Computed properties of HgInAlO4 (R3m)

The starting structure is that of InGaZnO4 (R3m), with Zn replaced by Hg and Ga replaced by Al.

How was it computed?
PBE: plane-wave DFT (Quantum ESPRESSO), gave the structure
MACE-MPA-0: machine-learned potential, relaxed for itself

Computing times, on virtual CPUs of a shared server
Method | k-points | One run
PBE (Quantum ESPRESSO) | 8×8×8 | 2.4 min on 4 CPUs
MACE-MPA-0 | n/a | under 1 s on 1 CPU
One run is the wall time to compute the 7-atom cell from scratch, at fixed geometry with those k-points, plus any analysis of its bands, orbitals and charges, which differs between methods.

Spin-orbit coupling is left out of the properties listed below, though the crystal holds Hg.

Where are the atoms?
The crystal is trigonal (R3m). Its primitive cell in extended XYZ format, in Å:
7
Lattice="-1.6713 2.8948 0 1.6713 2.8948 0 -1.6713 -0.9649 -9.3111" pbc="T T T"
O 0 1.93 -0.821
O -1.671 2.895 -7.985
O 0 1.93 -6.14
O -1.671 2.895 -4.211
Al -1.671 2.895 -6.062
In 0 1.93 -9.009
Hg 0 1.93 -3.017

Al has 5 O at 1.85 to 1.93 Å; In has 6 O at 2.18 to 2.23 Å; Hg has 4 O at 2.20 to 2.27 Å.

What does the calculation predict?
Band gap (eV): PBE gives 0.17
Formation energy (eV/atom): PBE gives −1.578, MACE-MPA-0 gives −1.773
Volume per atom (Å³): PBE gives 12.87, MACE-MPA-0 gives 12.95
Bulk modulus (GPa): MACE-MPA-0 gives 139
Shear modulus (GPa): MACE-MPA-0 gives 33
Highest TO phonon at Γ (cm⁻¹): PBE gives 647, MACE-MPA-0 gives 616

The PBE gap is so narrow that the bands may be crossed or inverted.

What is known of its stability?
At 0 K, PBE finds no imaginary vibration at the zone centre.